Relaxed structures: Pt4S4TeSe3

The amount of Ga in a sheet of Pt4S4TeSe3 was varied, by putting it in place of one Pt atom (next to 3 S and 3 Se) in cells of 36 and 12 atoms. In each cell the atoms and the in-plane lattice relaxed.

Ga substituting for Pt (next to 3 S and 3 Se) in a sheet of Pt4S4TeSe3, 8.33% Ga, spin-polarized, relaxed in PBEsol (VASP):
36
Lattice="10.9038 6.2953 0 -10.9038 6.2953 0 0 0 15.61" pbc="T T F"
Te 1.817 1.049 6.354
Te -1.818 7.345 6.354
Te 5.452 7.345 6.354
Se -0.034 4.177 6.547
Se 3.669 4.177 6.547
Se 1.817 7.384 6.547
Se -1.8 1.062 6.552
Se -3.615 4.206 6.552
Se 7.249 4.206 6.552
Se -5.47 7.357 6.552
Se 0.002 10.47 6.552
Se 3.632 10.47 6.552
Pt -3.603 2.116 7.866
Pt -0.006 2.119 7.887
Pt 3.64 2.118 7.887
Pt -5.452 5.246 7.863
Pt -1.803 5.231 7.887
Pt 5.437 5.231 7.887
Pt 9.087 5.246 7.863
Pt -3.666 8.412 7.866
Pt 0.02 8.389 7.887
Pt 3.614 8.389 7.887
Pt 1.817 11.505 7.866
Ga 1.817 5.246 8.148
S -5.441 3.142 9.029
S -10.893 6.288 9.029
S -7.28 6.288 9.029
S -3.636 6.308 9.029
S 7.27 6.308 9.029
S -1.829 9.438 9.029
S 1.817 3.034 9.139
S -1.808 3.153 9.135
S 5.443 3.153 9.135
S -0.098 6.352 9.139
S 3.733 6.352 9.139
S 1.817 9.432 9.135

Ga substituting for Pt (next to 3 S and 3 Se) in a sheet of Pt4S4TeSe3, 25% Ga, relaxed in PBEsol (VASP):
12
Lattice="7.2122 0 0 -3.6061 6.2459 0 0 0 15.61" pbc="T T F"
Te 1.803 1.041 6.322
Se 5.409 1.101 6.487
Se -0.052 4.134 6.487
Se 3.658 4.134 6.487
Pt -0.02 2.094 7.865
Pt 3.626 2.094 7.865
Pt -1.803 5.181 7.865
Ga 1.803 5.205 8.095
S 0.08 0.046 9.107
S 3.526 0.046 9.107
S 1.803 3.031 9.107
S -1.803 3.123 9.141
